Relaxed structures: SrMoO4

Shear strain was applied to SrMoO4 between [001] and [110]. The strain is the decrease of the right angle between them, in hundredths of a radian. Only the atoms relaxed in the strained cells.

SrMoO4 (I41/a), +1.5% shear strain between [001] and [110], relaxed in PBE:
{"group": "P-1", "cell": {"a": 5.464, "b": 5.464, "c": 7.168, "alpha": 68.16, "beta": 68.16, "gamma": 90.0}, "sites": [["Mo", "2i", 0.3747, 0.1237, 0.75], ["O", "2i", 0.1621, 0.8072, 0.9094], ["O", "2i", 0.2168, 0.3389, 0.5893], ["O", "2i", 0.3072, 0.928, 0.4111], ["O", "2i", 0.4277, 0.2814, 0.9125], ["Sr", "2i", 0.1251, 0.3755, 0.25]]}

SrMoO4 (I41/a), +3% shear strain between [001] and [110], relaxed in PBE:
{"group": "P-1", "cell": {"a": 5.464, "b": 5.464, "c": 7.12, "alpha": 68.56, "beta": 68.56, "gamma": 89.99}, "sites": [["Mo", "2i", 0.3744, 0.1224, 0.75], ["O", "2i", 0.1632, 0.8078, 0.908], ["O", "2i", 0.216, 0.3388, 0.5896], ["O", "2i", 0.3079, 0.9281, 0.4113], ["O", "2i", 0.4274, 0.2803, 0.9141], ["Sr", "2i", 0.1252, 0.376, 0.2499]]}

SrMoO4 (I41/a), +4.5% shear strain between [001] and [110], relaxed in PBE:
{"group": "P-1", "cell": {"a": 5.464, "b": 5.464, "c": 7.071, "alpha": 68.96, "beta": 68.96, "gamma": 89.99}, "sites": [["Mo", "2i", 0.3741, 0.1211, 0.75], ["O", "2i", 0.1641, 0.8084, 0.9066], ["O", "2i", 0.2153, 0.3388, 0.59], ["O", "2i", 0.3086, 0.9284, 0.4114], ["O", "2i", 0.4271, 0.2791, 0.9158], ["Sr", "2i", 0.1254, 0.3765, 0.2497]]}
